Relaxed structures: In3GaSe4

Biaxial strain was applied to In3GaSe4 in the (11-20) plane. Positive strain is tensile. The atoms and the rest of the lattice relaxed, so that the only stress is the imposed one.

In3GaSe4 (P3m1), -1% biaxial strain in the (11-20) plane, relaxed in PBE+D3(BJ) (VASP):
{"group": "Cm", "cell": {"a": 6.794, "b": 3.983, "c": 16.432, "beta": 90.0}, "sites": [["Ga", "2a", 0.3345, 0, 0.8343], ["In", "2a", 0.1663, 0.5, 0.3335], ["In", "2a", 0.1664, 0.5, 0.1642], ["In", "2a", 0.3333, 0, 0.6749], ["Se", "2a", 0.1689, 0.5, 0.5942], ["Se", "2a", 0.169, 0.5, 0.9013], ["Se", "2a", 0.3308, 0, 0.4143], ["Se", "2a", 0.3309, 0, 0.0833]]}

In3GaSe4 (P3m1), -0.5% biaxial strain in the (11-20) plane, relaxed in PBE+D3(BJ) (VASP):
{"group": "Cm", "cell": {"a": 6.828, "b": 3.972, "c": 16.515, "beta": 90.0}, "sites": [["Ga", "2a", 0.3336, 0, 0.834], ["In", "2a", 0.1667, 0.5, 0.3332], ["In", "2a", 0.1669, 0.5, 0.1645], ["In", "2a", 0.3331, 0, 0.6752], ["Se", "2a", 0.1675, 0.5, 0.5949], ["Se", "2a", 0.1675, 0.5, 0.9007], ["Se", "2a", 0.3323, 0, 0.4136], ["Se", "2a", 0.3325, 0, 0.084]]}

In3GaSe4 (P3m1), +0.5% biaxial strain in the (11-20) plane, relaxed in PBE+D3(BJ) (VASP):
{"group": "Cm", "cell": {"a": 6.896, "b": 3.953, "c": 16.681, "beta": 90.0}, "sites": [["Ga", "2a", 0.1671, 0.5, 0.1667], ["In", "2a", 0.1667, 0.5, 0.3243], ["In", "2a", 0.3332, 0, 0.6674], ["In", "2a", 0.3332, 0, 0.8348], ["Se", "2a", 0.1656, 0.5, 0.5879], ["Se", "2a", 0.1656, 0.5, 0.9145], ["Se", "2a", 0.3342, 0, 0.1007], ["Se", "2a", 0.3343, 0, 0.4037]]}

In3GaSe4 (P3m1), +1% biaxial strain in the (11-20) plane, relaxed in PBE+D3(BJ) (VASP):
{"group": "Cm", "cell": {"a": 6.931, "b": 3.944, "c": 16.764, "beta": 90.0}, "sites": [["Ga", "2a", 0.1672, 0.5, 0.167], ["In", "2a", 0.1664, 0.5, 0.324], ["In", "2a", 0.3333, 0, 0.8346], ["In", "2a", 0.3334, 0, 0.6677], ["Se", "2a", 0.1648, 0.5, 0.9137], ["Se", "2a", 0.1648, 0.5, 0.5887], ["Se", "2a", 0.3349, 0, 0.1013], ["Se", "2a", 0.3351, 0, 0.4029]]}

In3GaSe4 (P3m1), +1% biaxial strain in the (11-20) plane, other dimensions held, relaxed in PBE+D3(BJ) (VASP):
{"group": "Cm", "cell": {"a": 6.931, "b": 3.962, "c": 16.764, "beta": 90.0}, "sites": [["Ga", "2a", 0.1673, 0.5, 0.167], ["In", "2a", 0.1668, 0.5, 0.3241], ["In", "2a", 0.3331, 0, 0.6677], ["In", "2a", 0.3332, 0, 0.8345], ["Se", "2a", 0.1651, 0.5, 0.5889], ["Se", "2a", 0.1652, 0.5, 0.9134], ["Se", "2a", 0.3346, 0, 0.1016], ["Se", "2a", 0.3348, 0, 0.4028]]}
